Relaxed structures: HfSnS3Se

Biaxial strain was applied to HfSnS3Se in the (001) plane. Positive strain is tensile. Indices refer to the conventional cell of the ordered crystal (Cm). The atoms and the rest of the lattice relaxed, so that the only stress is the imposed one.

HfSnS3Se (Cm), -2% biaxial strain in the (001) plane, relaxed in PBE+D3(BJ) (VASP):
{"group": "Cm", "cell": {"a": 12.95, "b": 3.591, "c": 6.475, "beta": 116.67}, "sites": [["Hf", "2a", 0.0094, 0, 0.0133], ["S", "2a", 0.1277, 0, 0.4543], ["S", "2a", 0.1285, 0.5, 0.9503], ["S", "2a", 0.3782, 0, 0.0425], ["Se", "2a", 0.3603, 0.5, 0.5476], ["Sn", "2a", 0.4958, 0, 0.4921]]}

HfSnS3Se (Cm), -1% biaxial strain in the (001) plane, relaxed in PBE+D3(BJ) (VASP):
{"group": "Cm", "cell": {"a": 13.082, "b": 3.628, "c": 6.46, "beta": 117.15}, "sites": [["Hf", "2a", 0.0096, 0, 0.0137], ["S", "2a", 0.1266, 0, 0.4573], ["S", "2a", 0.1275, 0.5, 0.9528], ["S", "2a", 0.3795, 0, 0.0398], ["Se", "2a", 0.3612, 0.5, 0.5444], ["Sn", "2a", 0.4957, 0, 0.4921]]}

HfSnS3Se (Cm), +1% biaxial strain in the (001) plane, relaxed in PBE+D3(BJ) (VASP):
{"group": "Cm", "cell": {"a": 13.346, "b": 3.701, "c": 6.427, "beta": 117.79}, "sites": [["Hf", "2a", 0.0101, 0, 0.0147], ["S", "2a", 0.1241, 0, 0.4614], ["S", "2a", 0.125, 0.5, 0.9559], ["S", "2a", 0.3824, 0, 0.036], ["Se", "2a", 0.3632, 0.5, 0.5401], ["Sn", "2a", 0.4951, 0, 0.4918]]}

HfSnS3Se (Cm), +2% biaxial strain in the (001) plane, relaxed in PBE+D3(BJ) (VASP):
{"group": "Cm", "cell": {"a": 13.479, "b": 3.738, "c": 6.41, "beta": 118.06}, "sites": [["Hf", "2a", 0.0105, 0, 0.0153], ["S", "2a", 0.1228, 0, 0.4632], ["S", "2a", 0.1238, 0.5, 0.9572], ["S", "2a", 0.3839, 0, 0.0343], ["Se", "2a", 0.3643, 0.5, 0.5384], ["Sn", "2a", 0.4948, 0, 0.4916]]}

HfSnS3Se (Cm), +2% biaxial strain in the (001) plane, other dimensions held, relaxed in PBE+D3(BJ) (VASP):
{"group": "Cm", "cell": {"a": 13.478, "b": 3.738, "c": 6.471, "beta": 117.93}, "sites": [["Hf", "2a", 0.0104, 0, 0.0154], ["S", "2a", 0.1222, 0, 0.4603], ["S", "2a", 0.1228, 0.5, 0.9549], ["S", "2a", 0.3845, 0, 0.037], ["Se", "2a", 0.3652, 0.5, 0.5411], ["Sn", "2a", 0.4949, 0, 0.4913]]}
